Relaxed structures: FeN

A uniaxial stress strained FeN along [110]. Positive strain is tensile. The atoms and the rest of the lattice relaxed, so that the only stress is the imposed one.

FeN (F-43m), -1.6% uniaxial strain along [110], relaxed in PBEsol:
{"group": "Imm2", "cell": {"a": 2.905, "b": 2.953, "c": 4.225}, "sites": [["Fe", "2a", 0, 0, 0.9986], ["N", "2b", 0, 0.5, 0.7514]]}

FeN (F-43m), -0.8% uniaxial strain along [110], relaxed in PBEsol:
{"group": "Imm2", "cell": {"a": 2.929, "b": 2.953, "c": 4.199}, "sites": [["Fe", "2a", 0, 0, 0.9993], ["N", "2b", 0, 0.5, 0.7507]]}

FeN (F-43m), +0.8% uniaxial strain along [110], relaxed in PBEsol:
{"group": "Imm2", "cell": {"a": 2.951, "b": 2.976, "c": 4.152}, "sites": [["Fe", "2a", 0, 0, 0.0007], ["N", "2b", 0, 0.5, 0.2493]]}

FeN (F-43m), +1.6% uniaxial strain along [110], relaxed in PBEsol:
{"group": "Imm2", "cell": {"a": 2.95, "b": 2.999, "c": 4.13}, "sites": [["Fe", "2a", 0, 0, 0.0014], ["N", "2b", 0, 0.5, 0.2486]]}

FeN (F-43m), +1.6% uniaxial strain along [110], other dimensions held, relaxed in PBEsol:
{"group": "Imm2", "cell": {"a": 2.952, "b": 2.999, "c": 4.175}, "sites": [["Fe", "2a", 0, 0, 0.0013], ["N", "2b", 0, 0.5, 0.2487]]}
